Monoclinic Ge4SeS3 from first principles

This crystal was derived from GeSe (Pnma) by replacing 75% of the Se by S in an ordered pattern.

The geometry is from rev-vdW-DF2 (VASP, 500 eV cutoff) under symmetry constraints. Single-point runs followed with G0W0@PBE (VASP), PBEsol+SOC (GPAW) and the hybrid HSE06 (PySCF).

Computing times, on virtual CPUs of a shared server
Method | k-points | One run
rev-vdW-DF2 (VASP) | 3×7×6 | not given
PBEsol+SOC (GPAW) | 3×7×6 | 2.1 min on 2 CPUs
HSE06 (PySCF) | 1×4×3 | not given
G0W0@PBE (VASP) | 1×3×3 | not given
One run is the wall time to compute the 8-atom cell from scratch, at fixed geometry with those k-points, plus any analysis of its bands, orbitals and charges, which differs between methods.

The G0W0@PBE gap is rough, as its k-mesh is coarse. The formation energy's elemental references include the S8 molecule. In rev-vdW-DF2, the valence edge lies off the points of symmetry and was only roughly located, which at times puts the hole mass 10% or more off.

Property | Method and value
Band gap (eV) | rev-vdW-DF2 gives 0.95, G0W0@PBE gives 1.27, PBEsol+SOC gives 0.86, HSE06 gives 1.55
Formation energy (eV/atom) | rev-vdW-DF2 gives −0.356
Volume per atom (Å³) | rev-vdW-DF2 gives 21.51
Harmonic-mean electron mass (m_e) | rev-vdW-DF2 gives 0.264
Harmonic-mean hole mass (m_e) | rev-vdW-DF2 gives 0.47

In rev-vdW-DF2 the gap is indirect; the valence edge is mainly Se p, Ge s and S p; the conduction edge is mainly Ge p.

Its rev-vdW-DF2 energy of mixing from GeSe and GeS in the Pnma structure is +5 meV/atom.

The crystal is monoclinic (Pm). Its primitive cell in POSCAR format:
Ge4SeS3
1.0
10.6574 0 -0.0173
0 3.7368 0
-0.007 0 4.3218
Ge S Se
4 3 1
Direct
0.1155 0.25 0.1362
0.8781 0.75 0.8758
0.3727 0.75 0.6007
0.627 0.25 0.3713
0.8521 0.25 0.5037
0.146 0.75 0.5057
0.6542 0.75 0.9997
0.3544 0.25 0.0069